Relaxed structures: Ti6AuGa5

Films of Ti6AuGa5 with (001) faces were cut to different thicknesses. Each has the bulk's composition, and bare surfaces. Indices refer to the conventional cell of the ordered crystal (Immm). On the tetragonal axes of the simpler crystal in which Ga and Au aren't told apart, (001) is of the type {110}. The in-plane lattice was held at the bulk's, and all atoms relaxed.

The (001) surface of Ti6AuGa5 (Immm), 5.9 Å film, relaxed in r2SCAN:
12
Lattice="7.9386 0 0 0 3.9673 0 0 0 17.0429" pbc="T T F"
Ga 0 1.984 6.45
Ti 1.905 0 6.539
Ti 6.034 0 6.539
Ga 3.969 1.984 6.633
Ga 0 0 8.521
Au 3.969 0 8.521
Ti 1.872 1.984 8.521
Ti 6.067 1.984 8.521
Ga 3.969 1.984 10.41
Ti 1.905 0 10.504
Ti 6.034 0 10.504
Ga 0 1.984 10.593

The (001) surface of Ti6AuGa5 (Immm), 5.9 Å film, relaxed in PBEsol:
12
Lattice="7.9087 0 0 0 3.934 0 0 0 17.0429" pbc="T T F"
Ga 0 1.967 6.471
Ti 1.909 0 6.561
Ti 6 0 6.561
Ga 3.954 1.967 6.639
Ga 0 0 8.521
Au 3.954 0 8.521
Ti 1.867 1.967 8.521
Ti 6.042 1.967 8.521
Ga 3.954 1.967 10.403
Ti 1.909 0 10.482
Ti 6 0 10.482
Ga 0 1.967 10.572

The (001) surface of Ti6AuGa5 (Immm), 11.8 Å film, relaxed in r2SCAN:
24
Lattice="7.9386 0 0 0 3.9673 0 0 0 22.9414" pbc="T T F"
Ga 0 1.984 6.416
Ti 1.931 0 6.512
Ti 6.008 0 6.512
Ga 3.969 1.984 6.55
Ga 0 0 8.445
Au 3.969 0 8.471
Ti 1.899 1.984 8.513
Ti 6.039 1.984 8.513
Ga 3.969 1.984 10.427
Ti 1.932 0 10.504
Ti 6.007 0 10.504
Ga 0 1.984 10.504
Ga 3.969 0 12.437
Ti 2.037 1.984 12.437
Ti 5.901 1.984 12.437
Ga 0 0 12.514
Ti 2.07 0 14.429
Ti 5.869 0 14.429
Au 0 1.984 14.47
Ga 3.969 1.984 14.497
Ga 0 0 16.392
Ti 2.038 1.984 16.43
Ti 5.9 1.984 16.43
Ga 3.969 0 16.525

The (001) surface of Ti6AuGa5 (Immm), 11.8 Å film, relaxed in PBEsol:
24
Lattice="7.9087 0 0 0 3.934 0 0 0 22.9414" pbc="T T F"
Ga 0 1.967 6.452
Ti 1.926 0 6.561
Ti 5.983 0 6.561
Ga 3.954 1.967 6.596
Ga 0 0 8.471
Au 3.954 0 8.505
Ti 1.889 1.967 8.539
Ti 6.02 1.967 8.539
Ga 3.954 1.967 10.427
Ti 1.918 0 10.514
Ti 5.99 0 10.514
Ga 0 1.967 10.519
Ga 3.954 0 12.423
Ti 2.036 1.967 12.427
Ti 5.873 1.967 12.427
Ga 0 0 12.514
Ti 2.066 0 14.403
Ti 5.843 0 14.403
Au 0 1.967 14.437
Ga 3.954 1.967 14.47
Ga 0 0 16.345
Ti 2.028 1.967 16.381
Ti 5.88 1.967 16.381
Ga 3.954 0 16.49

The (001) surface of Ti6AuGa5 (Immm), 17.7 Å film, relaxed in r2SCAN:
36
Lattice="7.9386 0 0 0 3.9673 0 0 0 28.84" pbc="T T F"
Ga 0 1.984 6.396
Ti 1.93 0 6.493
Ti 6.008 0 6.493
Ga 3.969 1.984 6.534
Ga 0 0 8.416
Au 3.969 0 8.447
Ti 1.892 1.984 8.486
Ti 6.046 1.984 8.486
Ga 3.969 1.984 10.395
Ti 1.926 0 10.469
Ti 6.013 0 10.469
Ga 0 1.984 10.488
Ga 3.969 0 12.395
Ti 2.045 1.984 12.412
Ti 5.894 1.984 12.412
Ga 0 0 12.496
Ti 2.073 0 14.42
Ti 5.866 0 14.42
Au 0 1.984 14.42
Ga 3.969 1.984 14.42
Ga 0 0 16.344
Ga 3.969 0 16.445
Ti 2.045 1.984 16.428
Ti 5.894 1.984 16.428
Ti 1.926 0 18.371
Ti 6.013 0 18.371
Ga 0 1.984 18.352
Ga 3.969 1.984 18.445
Ga 0 0 20.424
Au 3.969 0 20.393
Ti 1.892 1.984 20.353
Ti 6.046 1.984 20.353
Ti 1.93 0 22.347
Ti 6.008 0 22.347
Ga 3.969 1.984 22.306
Ga 0 1.984 22.444

The (001) surface of Ti6AuGa5 (Immm), 17.7 Å film, relaxed in PBEsol:
36
Lattice="7.9087 0 0 0 3.934 0 0 0 28.84" pbc="T T F"
Ga 0 1.967 6.461
Ti 1.926 0 6.571
Ti 5.982 0 6.571
Ga 3.954 1.967 6.612
Ga 0 0 8.472
Au 3.954 0 8.511
Ti 1.88 1.967 8.543
Ti 6.029 1.967 8.543
Ga 3.954 1.967 10.423
Ti 1.91 0 10.509
Ti 5.998 0 10.509
Ga 0 1.967 10.532
Ga 3.954 0 12.407
Ti 2.042 1.967 12.432
Ti 5.867 1.967 12.432
Ga 0 0 12.528
Ti 2.076 0 14.42
Ti 5.833 0 14.42
Au 0 1.967 14.42
Ga 3.954 1.967 14.42
Ga 0 0 16.312
Ga 3.954 0 16.433
Ti 2.042 1.967 16.408
Ti 5.867 1.967 16.408
Ti 1.91 0 18.331
Ti 5.998 0 18.331
Ga 0 1.967 18.308
Ga 3.954 1.967 18.417
Au 3.954 0 20.329
Ti 1.88 1.967 20.297
Ti 6.029 1.967 20.297
Ga 0 0 20.368
Ga 3.954 1.967 22.228
Ti 1.926 0 22.269
Ti 5.982 0 22.269
Ga 0 1.967 22.379
